Relaxed structures: ScAl5N6

The amount of C in ScAl5N6 was varied, by putting it in place of one N atom (site 2 of 3) in cells of 24 and 12 atoms. In each cell the atoms and the lattice relaxed.

C substituting for N (site 2 of 3) in ScAl5N6 (R32), 8.33% C, spin-polarized, relaxed in PBE (GPAW):
24
Lattice="-5.9167 -0.0346 0.0009 -2.9883 -5.1067 0.0009 2.9471 -1.6798 8.5561" pbc="T T T"
N -2.979 -5.1 0.042
N -5.922 -3.449 0.05
Al -0.972 -1.677 0.023
N -7 -5.014 2.141
Al -5.936 -3.433 2.125
Sc -2.967 -1.716 2.14
N -0.873 -1.695 2.128
Al -2.985 -5.11 2.155
N -4.032 -3.519 2.152
N -2.977 -5.13 4.231
N -5.948 -3.433 4.238
Al -1.002 -5.065 4.291
Al -3.999 -3.425 4.257
N -2.962 -1.708 4.292
Al -0.987 -1.727 4.287
Sc -2.965 -5.15 6.418
N -0.884 -5.071 6.418
Al -0.043 -3.388 6.448
C -4.035 -3.297 6.418
N -1.085 -1.806 6.418
Al -2.963 -1.692 6.388
Al -1.001 -5.117 8.549
N -0.03 -3.396 8.544
Al -1.031 -1.701 8.544

C substituting for N (site 2 of 3) in ScAl5N6 (R32), 16.7% C, relaxed in PBE (GPAW):
12
Lattice="2.9521 1.7044 4.2595 -3.0071 1.639 4.3237 -0.0841 -3.4237 4.3237" pbc="T T T"
Al -0.059 -0.014 2.249
Al -1.039 -1.769 4.324
N -0.059 -0.054 4.291
Al 1.949 0.017 4.305
N -2.99 1.61 4.324
N 2.048 0.007 6.424
N -1.17 -1.85 6.482
Sc -0.046 -0.081 6.453
C -1.132 1.8 6.453
Al -1.128 -1.76 8.602
N -0.063 -0.056 8.616
Al -0.097 -0.036 10.658
